Relaxed structures: Hf3N2

A uniaxial stress strained Hf3N2 along [0001]. Positive strain is tensile. The atoms and the rest of the lattice relaxed, so that the only stress is the imposed one.

Hf3N2 (R-3m), relaxed in r2SCAN (VASP):
{"group": "R-3m", "cell": {"a": 3.2, "c": 23.254}, "sites": [["Hf", "3a", 0, 0, 0], ["Hf", "6c", 0, 0, 0.2205], ["N", "6c", 0, 0, 0.3879]]}

Hf3N2 (R-3m), relaxed in RPBE (SIESTA):
{"group": "R-3m", "cell": {"a": 3.244, "c": 23.568}, "sites": [["Hf", "3a", 0, 0, 0], ["Hf", "6c", 0, 0, 0.2203], ["N", "6c", 0, 0, 0.3883]]}

Hf3N2 (R-3m), -2% uniaxial strain along [0001], relaxed in PBE (VASP):
{"group": "R-3m", "cell": {"a": 3.235, "c": 22.866}, "sites": [["Hf", "3a", 0, 0, 0], ["Hf", "6c", 0, 0, 0.221], ["N", "6c", 0, 0, 0.3887]]}

Hf3N2 (R-3m), -2% uniaxial strain along [0001], relaxed in RPBE (SIESTA):
{"group": "R-3m", "cell": {"a": 3.26, "c": 23.108}, "sites": [["Hf", "3a", 0, 0, 0], ["Hf", "6c", 0, 0, 0.2205], ["N", "6c", 0, 0, 0.3885]]}

Hf3N2 (R-3m), -1% uniaxial strain along [0001], relaxed in PBE (VASP):
{"group": "R-3m", "cell": {"a": 3.227, "c": 23.1}, "sites": [["Hf", "3a", 0, 0, 0], ["Hf", "6c", 0, 0, 0.2209], ["N", "6c", 0, 0, 0.3886]]}

Hf3N2 (R-3m), -1% uniaxial strain along [0001], relaxed in RPBE (SIESTA):
{"group": "R-3m", "cell": {"a": 3.251, "c": 23.343}, "sites": [["Hf", "3a", 0, 0, 0], ["Hf", "6c", 0, 0, 0.2204], ["N", "6c", 0, 0, 0.3884]]}

Hf3N2 (R-3m), +1% uniaxial strain along [0001], relaxed in PBE (VASP):
{"group": "R-3m", "cell": {"a": 3.211, "c": 23.566}, "sites": [["Hf", "3a", 0, 0, 0], ["Hf", "6c", 0, 0, 0.2209], ["N", "6c", 0, 0, 0.3883]]}

Hf3N2 (R-3m), +1% uniaxial strain along [0001], relaxed in RPBE (SIESTA):
{"group": "R-3m", "cell": {"a": 3.236, "c": 23.815}, "sites": [["Hf", "3a", 0, 0, 0], ["Hf", "6c", 0, 0, 0.2203], ["N", "6c", 0, 0, 0.3881]]}

Hf3N2 (R-3m), +2% uniaxial strain along [0001], relaxed in PBE (VASP):
{"group": "R-3m", "cell": {"a": 3.203, "c": 23.8}, "sites": [["Hf", "3a", 0, 0, 0], ["Hf", "6c", 0, 0, 0.221], ["N", "6c", 0, 0, 0.3882]]}

Hf3N2 (R-3m), +2% uniaxial strain along [0001], relaxed in r2SCAN (VASP):
{"group": "R-3m", "cell": {"a": 3.187, "c": 23.705}, "sites": [["Hf", "3a", 0, 0, 0], ["Hf", "6c", 0, 0, 0.2205], ["N", "6c", 0, 0, 0.3876]]}

Hf3N2 (R-3m), +2% uniaxial strain along [0001], relaxed in RPBE (SIESTA):
{"group": "R-3m", "cell": {"a": 3.229, "c": 24.051}, "sites": [["Hf", "3a", 0, 0, 0], ["Hf", "6c", 0, 0, 0.2204], ["N", "6c", 0, 0, 0.388]]}

Hf3N2 (R-3m), +2% uniaxial strain along [0001], other dimensions held, relaxed in PBE (VASP):
{"group": "R-3m", "cell": {"a": 3.218, "c": 23.8}, "sites": [["Hf", "3a", 0, 0, 0], ["Hf", "6c", 0, 0, 0.2211], ["N", "6c", 0, 0, 0.3881]]}

Hf3N2 (R-3m), +2% uniaxial strain along [0001], other dimensions held, relaxed in RPBE (SIESTA):
{"group": "R-3m", "cell": {"a": 3.243, "c": 24.051}, "sites": [["Hf", "3a", 0, 0, 0], ["Hf", "6c", 0, 0, 0.2205], ["N", "6c", 0, 0, 0.388]]}
